Relaxed structures: Cu4Ag4Ge

In Cu4Ag4Ge, every Cu atom was replaced by Ni, Zn, Pd or Au. Each began in the structure of Cu4Ag4Ge, and the atoms and the lattice relaxed within its symmetry.

Cu4Ag4Ge (I4/mmm), relaxed in MS-B86bl (VASP):
{"group": "I4/mmm", "cell": {"a": 8.214, "c": 3.898}, "sites": [["Ag", "8h", 0.1687, 0.1687, 0.5], ["Cu", "8i", 0, 0.3482, 0], ["Ge", "2a", 0, 0, 0]]}

Cu4Ag4Ge (I4/mmm), relaxed in HISS (our DFT code):
{"group": "I4/mmm", "cell": {"a": 8.318, "c": 3.941}, "sites": [["Ag", "8h", 0.1685, 0.1685, 0.5], ["Cu", "8i", 0, 0.3469, 0], ["Ge", "2a", 0, 0, 0]]}

Ni4Ag4Ge (I4/mmm), spin-polarized, unstable to distortion according to a learned potential, relaxed in PBEsol (our DFT code):
{"group": "I4/mmm", "cell": {"a": 7.992, "c": 3.855}, "sites": [["Ag", "8h", 0.1692, 0.1692, 0.5], ["Ge", "2a", 0, 0, 0], ["Ni", "8i", 0, 0.3494, 0]]}

Ni4Ag4Ge (I4/mmm), spin-polarized, unstable to distortion according to a learned potential, relaxed in HISS (our DFT code) (doubtful):
{"group": "I4/mmm", "cell": {"a": 8.079, "c": 4.235}, "sites": [["Ag", "8h", 0.17, 0.17, 0.5], ["Ge", "2a", 0, 0, 0], ["Ni", "8i", 0, 0.339, 0]]}

Zn4Ag4Ge (I4/mmm), relaxed in PBEsol (our DFT code):
{"group": "I4/mmm", "cell": {"a": 8.445, "c": 3.938}, "sites": [["Ag", "8h", 0.1687, 0.1687, 0.5], ["Ge", "2a", 0, 0, 0], ["Zn", "8i", 0, 0.34, 0]]}

Zn4Ag4Ge (I4/mmm), relaxed in HISS (our DFT code):
{"group": "I4/mmm", "cell": {"a": 8.549, "c": 4.028}, "sites": [["Ag", "8h", 0.1686, 0.1686, 0.5], ["Ge", "2a", 0, 0, 0], ["Zn", "8i", 0, 0.3382, 0]]}

Ag4Pd4Ge (I4/mmm), relaxed in PBEsol (our DFT code):
{"group": "I4/mmm", "cell": {"a": 8.151, "c": 4.189}, "sites": [["Ag", "8h", 0.1676, 0.1676, 0.5], ["Ge", "2a", 0, 0, 0], ["Pd", "8i", 0, 0.3254, 0]]}

Ag4Pd4Ge (I4/mmm), relaxed in HISS (our DFT code):
{"group": "I4/mmm", "cell": {"a": 8.171, "c": 4.36}, "sites": [["Ag", "8h", 0.168, 0.168, 0.5], ["Ge", "2a", 0, 0, 0], ["Pd", "8i", 0, 0.3147, 0]]}

Ag4Au4Ge (I4/mmm), relaxed in r2SCAN (our DFT code):
{"group": "I4/mmm", "cell": {"a": 8.621, "c": 4.216}, "sites": [["Ag", "8h", 0.1662, 0.1662, 0.5], ["Au", "8i", 0, 0.3303, 0], ["Ge", "2a", 0, 0, 0]]}

Ag4Au4Ge (I4/mmm), relaxed in PBEsol (our DFT code):
{"group": "I4/mmm", "cell": {"a": 8.558, "c": 4.14}, "sites": [["Ag", "8h", 0.1661, 0.1661, 0.5], ["Au", "8i", 0, 0.3305, 0], ["Ge", "2a", 0, 0, 0]]}

Ag4Au4Ge (I4/mmm), relaxed in MS-B86bl (VASP):
{"group": "I4/mmm", "cell": {"a": 8.591, "c": 4.166}, "sites": [["Ag", "8h", 0.166, 0.166, 0.5], ["Au", "8i", 0, 0.3312, 0], ["Ge", "2a", 0, 0, 0]]}

Ag4Au4Ge (I4/mmm), relaxed in HSE06 (our DFT code):
{"group": "I4/mmm", "cell": {"a": 8.65, "c": 4.225}, "sites": [["Ag", "8h", 0.166, 0.166, 0.5], ["Au", "8i", 0, 0.3313, 0], ["Ge", "2a", 0, 0, 0]]}

Ag4Au4Ge (I4/mmm), relaxed in HISS (our DFT code):
{"group": "I4/mmm", "cell": {"a": 8.622, "c": 4.237}, "sites": [["Ag", "8h", 0.1658, 0.1658, 0.5], ["Au", "8i", 0, 0.3313, 0], ["Ge", "2a", 0, 0, 0]]}

Ag4Pd4Ge (I4/mmm), held on the lattice of Cu4Ag4Ge, relaxed in r2SCAN (our DFT code):
{"group": "I4/mmm", "cell": {"a": 8.237, "c": 3.913}, "sites": [["Ag", "8h", 0.1666, 0.1666, 0.5], ["Ge", "2a", 0, 0, 0], ["Pd", "8i", 0, 0.3293, 0]]}

Ag4Pd4Ge (I4/mmm), held on the lattice of Cu4Ag4Ge, relaxed in PBEsol (our DFT code):
{"group": "I4/mmm", "cell": {"a": 8.182, "c": 3.866}, "sites": [["Ag", "8h", 0.1664, 0.1664, 0.5], ["Ge", "2a", 0, 0, 0], ["Pd", "8i", 0, 0.3301, 0]]}

Ag4Pd4Ge (I4/mmm), held on the lattice of Cu4Ag4Ge, relaxed in HISS (our DFT code):
{"group": "I4/mmm", "cell": {"a": 8.319, "c": 3.941}, "sites": [["Ag", "8h", 0.1667, 0.1667, 0.5], ["Ge", "2a", 0, 0, 0], ["Pd", "8i", 0, 0.3264, 0]]}
